Relaxed structures: HfSnGe2O8

In HfSnGe2O8, every Sn atom was replaced by Si or Pb. Each began in the structure of HfSnGe2O8, and the atoms and the lattice relaxed within its symmetry.

HfSnGe2O8 (P2/m), relaxed in r2SCAN:
{"group": "P2/m", "cell": {"a": 4.616, "b": 3.046, "c": 9.229, "beta": 91.11}, "sites": [["Ge", "2m", 0, 0, 0.7475], ["Hf", "1e", 0.5, 0.5, 0], ["O", "2m", 0.2879, 0, 0.8943], ["O", "2m", 0.2936, 0, 0.3956], ["O", "2n", 0.1825, 0.5, 0.6556], ["O", "2n", 0.1841, 0.5, 0.1606], ["Sn", "1h", 0.5, 0.5, 0.5]]}

HfSnGe2O8 (P2/m), relaxed in PBEsol:
{"group": "P2/m", "cell": {"a": 4.627, "b": 3.051, "c": 9.248, "beta": 91.02}, "sites": [["Ge", "2m", 0.0001, 0, 0.748], ["Hf", "1e", 0.5, 0.5, 0], ["O", "2m", 0.2892, 0, 0.8951], ["O", "2m", 0.2946, 0, 0.3953], ["O", "2n", 0.1819, 0.5, 0.6559], ["O", "2n", 0.1845, 0.5, 0.1599], ["Sn", "1h", 0.5, 0.5, 0.5]]}

HfSiGe2O8 (P2/m), relaxed in r2SCAN:
{"group": "P2/m", "cell": {"a": 4.436, "b": 2.915, "c": 8.999, "beta": 90.25}, "sites": [["Ge", "2m", 0.001, 0, 0.2705], ["Hf", "1e", 0.5, 0.5, 0], ["O", "2m", 0.2818, 0, 0.1119], ["O", "2m", 0.3178, 0, 0.589], ["O", "2n", 0.1871, 0.5, 0.825], ["O", "2n", 0.2069, 0.5, 0.3648], ["Si", "1h", 0.5, 0.5, 0.5]]}

HfSiGe2O8 (P2/m), relaxed in PBEsol:
{"group": "P2/m", "cell": {"a": 4.447, "b": 2.921, "c": 9.017, "beta": 90.28}, "sites": [["Ge", "2m", 0.0008, 0, 0.2702], ["Hf", "1e", 0.5, 0.5, 0], ["O", "2m", 0.2822, 0, 0.111], ["O", "2m", 0.3188, 0, 0.589], ["O", "2n", 0.1883, 0.5, 0.8254], ["O", "2n", 0.2064, 0.5, 0.3648], ["Si", "1h", 0.5, 0.5, 0.5]]}

HfPbGe2O8 (P2/m), relaxed in PBEsol:
{"group": "P2/m", "cell": {"a": 4.685, "b": 3.089, "c": 9.402, "beta": 91.1}, "sites": [["Ge", "2m", 0.0026, 0, 0.7555], ["Hf", "1e", 0.5, 0.5, 0], ["O", "2m", 0.281, 0, 0.3885], ["O", "2m", 0.291, 0, 0.8985], ["O", "2n", 0.1797, 0.5, 0.6662], ["O", "2n", 0.1827, 0.5, 0.1545], ["Pb", "1h", 0.5, 0.5, 0.5]]}

HfPbGe2O8 (P2/m), held on the lattice of HfSnGe2O8, relaxed in r2SCAN:
{"group": "P2/m", "cell": {"a": 4.616, "b": 3.046, "c": 9.23, "beta": 91.11}, "sites": [["Ge", "2m", 0.0024, 0, 0.7545], ["Hf", "1e", 0.5, 0.5, 0], ["O", "2m", 0.284, 0, 0.3861], ["O", "2m", 0.2914, 0, 0.8953], ["O", "2n", 0.1777, 0.5, 0.6629], ["O", "2n", 0.1796, 0.5, 0.1539], ["Pb", "1h", 0.5, 0.5, 0.5]]}

HfPbGe2O8 (P2/m), held on the lattice of HfSnGe2O8, relaxed in PBEsol:
{"group": "P2/m", "cell": {"a": 4.627, "b": 3.051, "c": 9.248, "beta": 91.02}, "sites": [["Ge", "2m", 0.0022, 0, 0.7549], ["Hf", "1e", 0.5, 0.5, 0], ["O", "2m", 0.2945, 0, 0.3814], ["O", "2m", 0.2971, 0, 0.8937], ["O", "2n", 0.1701, 0.5, 0.66], ["O", "2n", 0.1757, 0.5, 0.151], ["Pb", "1h", 0.5, 0.5, 0.5]]}
